Computed properties of Cr2GaC (R-3m)

The starting structure is a calculated one from the Alexandria database (agm003614596).

PBEsol: plane-wave DFT (our DFT code), gave the structure
HSE06: hybrid DFT (our DFT code), at the PBEsol geometry
SevenNet-0: machine-learned potential, relaxed for itself

Computing times, on virtual CPUs of a shared AMD EPYC server
Method | k-points | One run
PBEsol (our DFT code) | 15×15×15 | 76 s on 1 CPU
r2SCAN (VASP) | 15×15×15 | not given
TM (VASP) | 15×15×15 | not given
HSE06 (our DFT code) | 14×14×14 | 2.7 min on 16 CPUs
HSE12 (our DFT code) | 14×14×14 | 52 s on 16 CPUs
SevenNet-0 | n/a | under 1 s on 1 CPU
PBEsol+DMFT (w2dynamics) | 14×14×14 | not given
One run is the wall time to compute the 4-atom cell from scratch, at fixed geometry with those k-points, plus any analysis of its bands, orbitals and charges, which differs between methods. DMFT's k-points and times are for primitive cells, which can have fewer atoms, and one run covers its bands and all the iterations of its loop.

The formation energy's elemental references include diamond-cubic C. HSE06 tends to make a metal's bands too wide and its moments too large, so a GGA is often nearer to measurement. The density of states is a broadened average over interpolated bands, and can be 20% or more from the value at the Fermi level itself. Bulk Cr2GaC was computed with parallel spins. At its relaxed geometry under PBEsol, the lower of two antiparallel starts ends about 15 meV per magnetic atom higher, and no other order was tried.

data_Cr2GaC
_symmetry_space_group_name_H-M 'R-3m'
_symmetry_Int_Tables_number 166
_cell_length_a 2.837
_cell_length_b 2.837
_cell_length_c 18.864
_cell_angle_alpha 90
_cell_angle_beta 90
_cell_angle_gamma 120
loop_
_atom_site_label
_atom_site_fract_x
_atom_site_fract_y
_atom_site_fract_z
C1 0 0 0.5
Cr1 0 0 0.222
Ga1 0 0 0

At 0 K, PBEsol finds no imaginary vibration at the zone centre.

Formation energy (eV/atom): PBEsol gives −0.152, SevenNet-0 gives −0.248
Spin moment per atom (μB): PBEsol gives 0.37, HSE06 gives 1.15
Volume per atom (Å³): PBEsol gives 10.96, SevenNet-0 gives 11.20
Bulk modulus (GPa): PBEsol gives 186, SevenNet-0 gives 147
Density of states at E_F (states/eV per atom): PBEsol gives 0.82, HSE06 gives 0.41

It has no band gap in PBEsol, and the states at the Fermi level are mainly Cr d. It has none in HSE06 or HSE12 either. LDA in the program VASP disagrees on the density of states at E_F, giving 1.11 states/eV per atom. Dynamical mean-field theory (PBEsol+DMFT in w2dynamics; U = 4.5 eV and J = 0.7 eV on Cr d) describes the paramagnet at 600 K. Such results depend on U and J. The paramagnet is a Fermi liquid. It has a mass enhancement of 1.5 and no large unscreened d moment.

A sample of this composition has been made, with a cell that fits P63/mmc (Kubitza et al., 2024).